Cubic AlLiF6 from first principles

This crystal was derived from RhAgF6 (R-3) by replacing Rh by Al, then replacing Ag by Li.

The geometry is from r2SCAN (VASP, 520 eV cutoff) under symmetry constraints. Single-point runs followed with RPA@r2SCAN (VASP). Values from PBEsol (Quantum ESPRESSO) and the machine-learned potential SevenNet-l3i5 follow a separate relaxation.

Computing times, on virtual CPUs of a shared Intel Xeon server
Method | k-points | One run
r2SCAN (VASP) | 9×9×9 | not given
PBEsol (Quantum ESPRESSO) | 9×9×9 | 1.7 min on 2 CPUs
HSE06 (VASP) | 5×5×5 | not given
RPA@r2SCAN (VASP) | n/a | not given
SevenNet-l3i5 | n/a | under 1 s on 1 CPU
One run is the wall time to compute the 8-atom cell from scratch, at fixed geometry with those k-points, plus any analysis of its bands, orbitals and charges, which differs between methods. The RPA's time for a cell covers about twenty starts of its program, on the primitive cell and several k-meshes, which count as one run.

The RPA's numerical error is about 5 meV per atom in a crystal with a clear gap and 15 in one without, or at times three times that, so it doesn't resolve smaller differences. The density of states is a broadened average over interpolated bands, and can be 20% or more from the value at the Fermi level itself. A review of the runs doubts the band gap, density of states and formation energy from r2SCAN (VASP), PBEsol (Quantum ESPRESSO), HSE06 (VASP) and RPA@r2SCAN (VASP), as a missing or small moment may come from starting with too little spin, or none.

Method | Formation energy (eV/atom) | Volume per atom (Å³) | Bulk modulus (GPa) | Density of states at E_F (states/eV per atom)
r2SCAN | −2.493 | 12.75 | n/a | 1.25
PBEsol | −2.312 | 13.18 | n/a | 1.32
RPA@r2SCAN | −2.386 | n/a | n/a | n/a
SevenNet-l3i5 | −2.434 | 14.24 | 39 | n/a

It has no band gap in r2SCAN, and the states at the Fermi level are mainly F p.

At 0 K, SevenNet-l3i5 finds no imaginary vibration in a supercell of 64 atoms.

The crystal is cubic (Fm-3m). Its primitive cell in extended XYZ format, in Å:
8
Lattice="-4.2823 -1.5142 2.6226 -4.2823 3.0284 0 -4.2823 -1.5142 -2.6226" pbc="T T T"
F -7.451 -1.453 0
F -5.396 1.453 0
F -7.451 0.727 -1.259
F -5.396 -0.727 1.259
F -7.451 0.727 1.259
F -5.396 -0.727 -1.259
Al -6.424 0 0
Li 0 0 0